Crystal record: Ba3Ta2TiO9 (P-3m1)

Ba3Ta2TiO9 was derived from BaTiO3 (Pm-3m) by replacing 66.7% of the Ti by Ta in an ordered pattern.

r2SCAN: meta-GGA DFT (our DFT code), gave the structure
HSE06: hybrid DFT (our DFT code), relaxed for itself
SevenNet-0: machine-learned potential, relaxed for itself
HISS: hybrid DFT (our DFT code), relaxed for itself

Computing times, on virtual CPUs of a shared Intel Xeon server
Method | k-points | One run
r2SCAN (our DFT code) | 7×7×5 | 79 s on 1 CPU
r2SCAN (VASP) | 7×7×5 | not given
TASK (VASP) | 7×7×5 | not given
r2SCAN (our DFT code, second run) | 7×7×5 | 92 s on 1 CPU
HISS (our DFT code) | 7×7×5 | 4.7 min on 16 CPUs
HSE06 (our DFT code) | 7×7×5 | 2.1 min on 16 CPUs
SevenNet-0 | n/a | under 1 s on 1 CPU
PBEsol+DMFT (w2dynamics) | 8×8×6 | not given
One run is the wall time to compute the 15-atom cell from scratch, at fixed geometry with those k-points, plus any analysis of its bands, orbitals and charges, which differs between methods. DMFT's k-points and times are for primitive cells, which can have fewer atoms, and one run covers its bands and all the iterations of its loop.

HSE06 tends to make a metal's bands too wide and its moments too large, so a GGA is often nearer to measurement. HISS tends to make a metal's bands too wide and its moments too large, so a GGA is often nearer to measurement. HISS is a doubly range-separated hybrid on PBE, with exact exchange only at middle range. The density of states is a broadened average over interpolated bands, and can be 20% or more from the value at the Fermi level itself.

{"space_group": "P-3m1 (No. 164)", "abc_angstrom": [5.751, 5.751, 7.049], "angles": [90, 90, 120], "sites": [["O", "3e", 0, 0.5, 0], ["O", "6i", 0.1677, 0.3354, 0.3318], ["Ta", "2d", 0.3333, 0.6667, 0.1724], ["Ti", "1b", 0, 0, 0.5], ["Ba", "1a", 0, 0, 0], ["Ba", "2d", 0.6667, 0.3333, 0.337]]}

At 0 K, SevenNet-0 finds no imaginary vibration in a supercell of 60 atoms. Its r2SCAN energy of mixing from BaTiO3 and BaTaO3 in the Pm-3m structure is −45 meV/atom.

Formation energy (eV/atom): r2SCAN gives −3.275, HSE06 gives −3.060, SevenNet-0 gives −3.026
Volume per atom (Å³): r2SCAN gives 13.46, HSE06 gives 13.33, SevenNet-0 gives 13.89, HISS gives 13.22
Bulk modulus (GPa): SevenNet-0 gives 155
Density of states within 0.4 eV of E_F (states/eV per atom): r2SCAN gives 0.25, HSE06 gives 0.21, HISS gives 0.21

It has no band gap in r2SCAN, and the states at the Fermi level are mainly Ti d and Ta d. It has none in HISS or HSE06 either. Dynamical mean-field theory (PBEsol+DMFT in w2dynamics; U = 4.6 eV and J = 0.57 eV on Ti d; a static U of 8 eV on O p) describes the paramagnet at 600 K. Such results depend on U and J, and some true Mott insulators stay metals. The paramagnet is a Fermi liquid. It has a mass enhancement of 1.4 and no large unscreened d moment.